Relaxed structures: MgCd2ZnTe4

In MgCd2ZnTe4, one Te atom in 16 (next to 2 Cd, 1 Mg and 1 Zn) was replaced by Sb or Bi. All runs used one cell of 32 atoms, in which the atoms and the lattice relaxed.

Sb substituting for Te (next to 2 Cd, 1 Mg and 1 Zn) in MgCd2ZnTe4 (Amm2), 1 in 16, relaxed in r2SCAN:
32
Lattice="0 -9.0635 -0.0258 9.0626 -4.5137 6.4388 -9.0626 4.5498 6.4646" pbc="T T T"
Mg 0 -4.528 -0.011
Te 0 -6.874 1.506
Te 0 -2.195 1.527
Cd -2.283 -6.788 3.176
Cd 2.283 -6.788 3.176
Cd -2.274 -2.286 3.215
Cd 2.274 -2.286 3.215
Te 2.272 -9.064 4.842
Te 6.783 -9.047 4.871
Te -2.273 -4.552 4.939
Te 2.273 -4.552 4.939
Te -6.783 0.016 4.897
Te -2.272 0 4.868
Te -6.788 -4.525 4.972
Te 6.788 -4.525 4.972
Mg 0 -8.995 6.404
Zn -4.522 -4.511 6.447
Zn 4.522 -4.511 6.447
Zn 0 -4.417 6.421
Mg 4.519 -9.052 6.451
Mg -4.519 0.012 6.476
Te -4.516 -6.71 7.968
Te 0 -6.668 7.969
Te 4.516 -6.71 7.968
Te -4.499 -2.332 7.982
Sb 0 -2.309 7.953
Te 4.499 -2.332 7.982
Cd -2.256 -6.776 9.681
Cd 2.256 -6.776 9.681
Cd -2.167 -2.216 9.653
Cd 2.167 -2.216 9.653
Zn 0 0.036 12.9

Sb substituting for Te (next to 2 Cd, 1 Mg and 1 Zn) in MgCd2ZnTe4 (Amm2), 1 in 16, relaxed in PBEsol:
32
Lattice="0 -9.0099 -0.0288 8.9852 -4.4847 6.3652 -8.9852 4.5252 6.394" pbc="T T T"
Mg 0 -4.498 -0.005
Te 0 -6.842 1.489
Te 0 -2.169 1.515
Cd -2.263 -6.75 3.138
Cd 2.263 -6.75 3.138
Cd -2.254 -2.272 3.181
Cd 2.254 -2.272 3.181
Te 2.253 -9.01 4.776
Te 6.723 -8.989 4.802
Te -6.723 0.021 4.831
Te -2.253 -0.001 4.804
Te -6.729 -4.496 4.907
Te -2.253 -4.528 4.873
Te 2.253 -4.528 4.873
Te 6.729 -4.496 4.907
Mg 0 -8.939 6.347
Zn 0 -4.396 6.339
Mg 4.48 -8.996 6.388
Zn -4.483 -4.482 6.365
Zn 4.483 -4.482 6.365
Mg -4.48 0.014 6.417
Te -4.477 -6.656 7.883
Te 4.477 -6.656 7.883
Te 0 -6.609 7.884
Te -4.458 -2.328 7.899
Sb 0 -2.302 7.865
Te 4.458 -2.328 7.899
Cd -2.154 -2.196 9.546
Cd 2.154 -2.196 9.546
Cd -2.237 -6.73 9.573
Cd 2.237 -6.73 9.573
Zn 0 -8.968 12.72

Bi substituting for Te (next to 2 Cd, 1 Mg and 1 Zn) in MgCd2ZnTe4 (Amm2), 1 in 16, spin-polarized, relaxed in r2SCAN:
32
Lattice="0 -9.0981 -0.0107 9.0373 -4.5417 6.4719 -9.0373 4.5563 6.4826" pbc="T T T"
Zn 0 -9.091 0.008
Mg 0 -4.557 0.017
Te 0 -6.9 1.534
Te 0 -2.204 1.529
Cd -2.303 -6.815 3.18
Cd 2.303 -6.815 3.18
Cd -2.266 -2.295 3.226
Cd 2.266 -2.295 3.226
Te 2.282 -9.089 4.843
Te 6.763 -9.115 4.928
Te -2.278 -4.574 4.94
Te 2.278 -4.574 4.94
Te -6.763 -0.017 4.938
Te -2.282 0.009 4.853
Te -6.767 -4.53 5.019
Te 6.767 -4.53 5.019
Mg 0 -8.98 6.376
Zn 0 -4.527 6.402
Mg 4.493 -9.102 6.499
Zn -4.498 -4.542 6.487
Zn 4.498 -4.542 6.487
Mg -4.493 -0.004 6.509
Te -4.502 -6.748 8.003
Te 0 -6.71 8.014
Te 4.502 -6.748 8.003
Te -4.441 -2.354 8.014
Te 4.441 -2.354 8.014
Bi 0 -2.311 7.953
Cd -2.26 -6.823 9.732
Cd 2.26 -6.823 9.732
Cd -2.178 -2.251 9.788
Cd 2.178 -2.251 9.788

Bi substituting for Te (next to 2 Cd, 1 Mg and 1 Zn) in MgCd2ZnTe4 (Amm2), 1 in 16, spin-polarized, relaxed in PBEsol:
32
Lattice="0 -9.0106 -0.0325 8.9988 -4.4824 6.3889 -8.9988 4.5282 6.4215" pbc="T T T"
Zn 0 -9.005 -0.03
Mg 0 -4.501 -0.001
Te 0 -6.842 1.499
Te 0 -2.171 1.52
Cd -2.279 -6.759 3.124
Cd 2.279 -6.759 3.124
Cd -2.255 -2.274 3.187
Cd 2.255 -2.274 3.187
Te 2.268 -9.01 4.78
Te 6.73 -8.996 4.837
Te -2.268 0.001 4.813
Te -6.737 -4.479 4.946
Te -2.272 -4.54 4.869
Te 2.272 -4.54 4.869
Te 6.737 -4.479 4.946
Te -6.73 0.014 4.87
Mg 0 -8.857 6.311
Zn 0 -4.451 6.285
Mg 4.482 -8.998 6.417
Zn -4.485 -4.482 6.395
Zn 4.485 -4.482 6.395
Mg -4.482 0.013 6.45
Te -4.484 -6.656 7.914
Te 4.484 -6.656 7.914
Te 0 -6.588 7.934
Te -4.45 -2.329 7.927
Bi 0 -2.296 7.88
Te 4.45 -2.329 7.927
Cd -2.255 -6.723 9.617
Cd 2.255 -6.723 9.617
Cd -2.189 -2.184 9.634
Cd 2.189 -2.184 9.634
